Magnetic moments of Ca3MgCrO6 (C2/c)

The starting structure is that of Ca3CuRhO6 (C2/c), with Rh replaced by Cr, and Cu replaced by Mg.

Method
VASP relaxed the atoms and the lattice in PBE+U, with PBE PAW potentials (O, Mg, Ca_pv, Cr_pv), a 520 eV cutoff, Gaussian smearing of 0.05 eV, U = 3.7 eV on Cr d and 4×4×4 k-points along the computed cell's own vectors. r2SCAN was run once at that geometry, with no U, from the same starting spins. Its potential for Cr has the 3p shell in the core. The spins are collinear and spin–orbit coupling is left out, so no moment has an orbital part. An atom's moment is the part within a sphere round it, so the atoms' moments needn't add up to the cell's. In a test, such moments on V to Ni lay typically 0.2 to 0.4 μB from measured ordered moments. In a test, a search of spin orders like the one below ended with antiparallel spins for three in four known antiferromagnets, and with parallel ones for seven in eight ferromagnets.

Computing times, on virtual CPUs of a shared server
Method | k-points | Work | Runs | Total CPU time
PBE+U (VASP) | 4×4×4 | 1 cell of 22 atoms, relaxed | 5 | 3.9 h
r2SCAN (VASP) | 4×4×4 | 1 cell of 22 atoms, fixed geometry | 1 | 37 min
A total includes any relaxation, mostly from another method's geometry, and further runs for band edges, spin states, other properties or references, whose cells and meshes can differ.

The PBE+U formation energy is against the pure elements, each relaxed by the same method but with no U on Cr. It includes the fitted corrections of Wang et al. (2021) that the Materials Project uses: −0.687 eV for each O and −1.999 eV for each Cr. In a test on known compounds, such values lay typically 0.05 eV per atom from measured enthalpies, and over 0.18 in one case of ten. It doesn't show whether the crystal is stable against other compounds.

Structure
The crystal is monoclinic (C2/c). Its 22-atom cell in extended XYZ format, in Å:
22
Lattice="4.4125 -4.6123 -0.1145 4.4125 4.6123 -0.1145 -0.2011 0 6.4728" pbc="T T T"
O 0.928 -0.791 5.91
O 6.278 1.697 4.422
O 1.028 0.791 2.673
O 7.596 -0.791 3.571
O 3.745 1.359 2.843
O 3.644 -1.359 6.079
O 6.379 -1.697 1.186
O 7.696 0.791 0.334
O 2.345 -1.697 1.821
O 4.979 1.359 0.165
O 4.879 -1.359 3.401
O 2.245 1.697 5.058
Mg 4.362 -2.272 1.504
Mg 4.262 2.272 4.74
Ca 2.688 -0.654 3.878
Ca 2.788 0.654 0.642
Ca 4.262 -3.595 4.74
Ca 5.936 0.654 2.366
Ca 4.362 3.595 1.504
Ca 5.836 -0.654 5.602
Cr 2.206 -2.306 -0.057
Cr 2.106 2.306 3.179

Spin moments in μB, in the same order of atoms:
PBE+U: −0.02 0.00 −0.02 −0.02 −0.02 −0.02 0.00 −0.02 0.00 −0.02 −0.02 0.00 0.00 0.00 0.00 0.00 0.00 0.00 0.00 0.00 2.03 2.03
r2SCAN: −0.02 0.01 −0.02 −0.02 −0.02 −0.02 0.01 −0.02 0.01 −0.02 −0.02 0.01 0.00 0.00 0.00 0.00 0.00 0.00 0.00 0.00 1.97 1.97

Results
Net spin moment of the 22-atom cell: PBE+U gives 4.00 μB, r2SCAN gives 3.99 μB
Formation energy: PBE+U gives −2.953 eV/atom
Volume: PBE+U gives 11.97 Å³ per atom

In PBE+U the state given has parallel spins, and a gap at the computed k-points. Its spins started with sizes of 4 μB on Cr. The crystal was first relaxed from a start with parallel spins, and one other pattern of signs was then tried at that geometry. The first state is the one given. The other had antiparallel spins that cancel, and lay within 1 meV per atom of Cr of it, above or below. So small a difference leaves the true order open. The relaxation kept the symmetry of the atoms and their starting spins. Any distortions of under 0.02 Å were then averaged out.